Tetragonal TiPtGe from first principles

TiPtGe was built from TiPtGe (F-43m) by rearranging the Ti and Ge atoms into a pattern of space group P4/nmm.

r2SCAN: meta-GGA DFT (VASP), gave the structure
HSE06: hybrid DFT (VASP), at the r2SCAN geometry
PBEsol: plane-wave DFT (VASP), relaxed for itself
PET-OMAD-S: machine-learned potential, relaxed for itself

Computing times, on virtual CPUs of a shared Intel Xeon server
Method | k-points | One run
r2SCAN (VASP) | 9×9×7 | not given
r2SCAN (GPAW) | 9×9×7 | 2.2 min on 6 CPUs
PBEsol (VASP) | 9×9×7 | not given
SCAN (VASP) | 9×9×7 | not given
rMS-RPBEl (VASP) | 9×9×7 | not given
HSE06 (VASP) | 8×8×6 | not given
PET-OMAD-S | n/a | under 1 s on 1 CPU
PBEsol+DMFT (w2dynamics) | 10×10×8 | not given
One run is the wall time to compute the 6-atom cell from scratch, at fixed geometry with those k-points, plus any analysis of its bands, orbitals and charges, which differs between methods. HSE06 (VASP) takes its exact exchange from every second k-point along each axis. DMFT's k-points and times are for primitive cells, which can have fewer atoms, and one run covers its bands and all the iterations of its loop.

HSE06 tends to make a metal's bands too wide and its moments too large, so a GGA is often nearer to measurement. The density of states is a broadened average over interpolated bands, and can be 20% or more from the value at the Fermi level itself.

The crystal is tetragonal (P4/nmm). Its primitive cell in POSCAR format:
TiPtGe
1.0
-4.4062 0 0
0 -4.4062 0
0 0 5.7188
Ti Ge Pt
2 2 2
Direct
0 0 0
0.5 0.5 0
0.5 0.5 0.5
0 0 0.5
0.5 0 0.773
0 0.5 0.227

Property | Method and value
Formation energy (eV/atom) | r2SCAN gives −0.621, PBEsol gives −0.562, PET-OMAD-S gives −0.557
Volume per atom (Å³) | r2SCAN gives 18.50, PBEsol gives 18.17, PET-OMAD-S gives 18.22
Bulk modulus (GPa) | PET-OMAD-S gives 137
Density of states at E_F (states/eV per atom) | r2SCAN gives 0.27, HSE06 gives 0.20, PBEsol gives 0.29
Highest phonon at Γ (cm⁻¹) | PBEsol gives 307, PET-OMAD-S gives 305

It has no band gap in r2SCAN. It has none in HSE06 either. Dynamical mean-field theory (PBEsol+DMFT in w2dynamics; U = 3.7 eV and J = 0.57 eV on Ti d) describes the paramagnet at 600 K. Such results depend on U and J. The paramagnet is a Fermi liquid. It has a mass enhancement of 1.1 and no large unscreened d moment.

A sample of this composition has been made, with a cell that fits Pnma (Ackerbauer, 2009).

At 0 K, PBEsol finds no imaginary vibration at the zone centre.